Relaxed structures: LiCu3

Films of LiCu3 with (100) faces were cut to different thicknesses. Each has the bulk's composition, and bare surfaces. The in-plane lattice was held at the bulk's, and all atoms relaxed.

LiCu3 (I4/mmm), relaxed in PBE (VASP):
{"group": "I4/mmm", "cell": {"a": 3.638, "c": 7.323}, "sites": [["Cu", "2b", 0, 0, 0.5], ["Cu", "4d", 0, 0.5, 0.25], ["Li", "2a", 0, 0, 0]]}

The (100) surface of LiCu3 (I4/mmm), 3.6 Å film, relaxed in PBE (VASP):
8
Lattice="3.638 0 0 0 7.3232 0 0 0 14.8168" pbc="T T F"
Li 1.819 3.662 5.987
Cu 0 1.525 6.649
Cu 0 5.798 6.649
Cu 1.819 0 6.928
Cu 0 3.662 7.889
Cu 1.819 2.137 8.168
Cu 1.819 5.187 8.168
Li 0 0 8.83

The (100) surface of LiCu3 (I4/mmm), 5.5 Å film, relaxed in PBE (VASP):
12
Lattice="3.638 0 0 0 7.3232 0 0 0 16.6336" pbc="T T F"
Li 1.819 3.662 6.263
Cu 1.819 0 6.502
Cu 0 1.701 6.628
Cu 0 5.623 6.628
Li 0 0 8.317
Cu 1.819 1.901 8.317
Cu 0 3.662 8.317
Cu 1.819 5.422 8.317
Cu 0 1.701 10.005
Cu 0 5.623 10.005
Cu 1.819 0 10.131
Li 1.819 3.662 10.371

The (100) surface of LiCu3 (I4/mmm), 7.3 Å film, relaxed in PBE (VASP):
16
Lattice="3.638 0 0 0 7.3232 0 0 0 18.4503" pbc="T T F"
Li 1.819 3.662 6.219
Cu 1.819 0 6.517
Cu 0 1.692 6.633
Cu 0 5.631 6.633
Cu 0 3.662 8.2
Cu 1.819 1.844 8.307
Cu 1.819 5.479 8.307
Li 0 0 8.406
Li 1.819 3.662 10.045
Cu 0 1.818 10.143
Cu 0 5.505 10.143
Cu 1.819 0 10.25
Cu 1.819 1.97 11.817
Cu 1.819 5.353 11.817
Cu 0 3.662 11.933
Li 0 0 12.231

The (100) surface of LiCu3 (I4/mmm), 9.1 Å film, relaxed in PBE (VASP):
20
Lattice="3.638 0 0 0 7.3232 0 0 0 20.2671" pbc="T T F"
Li 1.819 3.662 6.212
Cu 1.819 0 6.529
Cu 0 1.68 6.62
Cu 0 5.644 6.62
Cu 0 3.662 8.183
Cu 1.819 1.875 8.3
Cu 1.819 5.448 8.3
Li 0 0 8.389
Cu 1.819 0 10.134
Cu 0 1.879 10.134
Li 1.819 3.662 10.134
Cu 0 5.445 10.134
Li 0 0 11.878
Cu 1.819 1.875 11.967
Cu 1.819 5.448 11.967
Cu 0 3.662 12.084
Cu 0 1.68 13.647
Cu 0 5.644 13.647
Cu 1.819 0 13.738
Li 1.819 3.662 14.055
